Relaxed structures: Cd2OS

In Cd2OS, a fraction x of the S atoms was replaced by Se. Every composition used one cell of 8 atoms with 2 of these sites, and the atoms and the lattice relaxed.

Cd2OS (I-42d), relaxed in r2SCAN (VASP):
{"group": "I-42d", "cell": {"a": 5.493, "c": 10.847}, "sites": [["Cd", "8d", 0.1986, 0.75, 0.125], ["O", "4a", 0, 0, 0], ["S", "4b", 0, 0, 0.5]]}

Cd2OS (I-42d), relaxed in PBEsol (VASP):
{"group": "I-42d", "cell": {"a": 5.458, "c": 10.779}, "sites": [["Cd", "8d", 0.2005, 0.75, 0.125], ["O", "4a", 0, 0, 0], ["S", "4b", 0, 0, 0.5]]}

Cd2OS (I-42d), relaxed in r2SCANh (VASP):
{"group": "I-42d", "cell": {"a": 5.485, "c": 10.81}, "sites": [["Cd", "8d", 0.1984, 0.75, 0.125], ["O", "4a", 0, 0, 0], ["S", "4b", 0, 0, 0.5]]}

Cd4O2SeS (I-4), relaxed in PBEsol (VASP):
{"group": "I-4", "cell": {"a": 5.53, "c": 10.832}, "sites": [["Cd", "8g", 0.1924, 0.7429, 0.1216], ["O", "2a", 0, 0, 0], ["O", "2c", 0, 0.5, 0.25], ["S", "2b", 0, 0, 0.5], ["Se", "2d", 0, 0.5, 0.75]]}

Cd4O2SeS (I-4), relaxed in r2SCANh (VASP):
{"group": "I-4", "cell": {"a": 5.554, "c": 10.872}, "sites": [["Cd", "8g", 0.1908, 0.7432, 0.1217], ["O", "2a", 0, 0, 0], ["O", "2c", 0, 0.5, 0.25], ["S", "2b", 0, 0, 0.5], ["Se", "2d", 0, 0.5, 0.75]]}

Cd4O2SeS (I-4), relaxed in HSE06 (VASP):
{"group": "I-4", "cell": {"a": 5.579, "c": 10.872}, "sites": [["Cd", "8g", 0.1921, 0.7434, 0.1218], ["O", "2a", 0, 0, 0], ["O", "2c", 0, 0.5, 0.25], ["S", "2b", 0, 0, 0.5], ["Se", "2d", 0, 0.5, 0.75]]}

Cd2OSe (I-42d), relaxed in r2SCAN (VASP):
{"group": "I-42d", "cell": {"a": 5.624, "c": 11.006}, "sites": [["Cd", "8d", 0.1828, 0.75, 0.125], ["O", "4a", 0, 0, 0], ["Se", "4b", 0, 0, 0.5]]}

Cd2OSe (I-42d), relaxed in PBEsol (VASP):
{"group": "I-42d", "cell": {"a": 5.595, "c": 10.919}, "sites": [["Cd", "8d", 0.1842, 0.75, 0.125], ["O", "4a", 0, 0, 0], ["Se", "4b", 0, 0, 0.5]]}

Cd2OSe (I-42d), relaxed in r2SCANh (VASP):
{"group": "I-42d", "cell": {"a": 5.613, "c": 10.965}, "sites": [["Cd", "8d", 0.1829, 0.75, 0.125], ["O", "4a", 0, 0, 0], ["Se", "4b", 0, 0, 0.5]]}
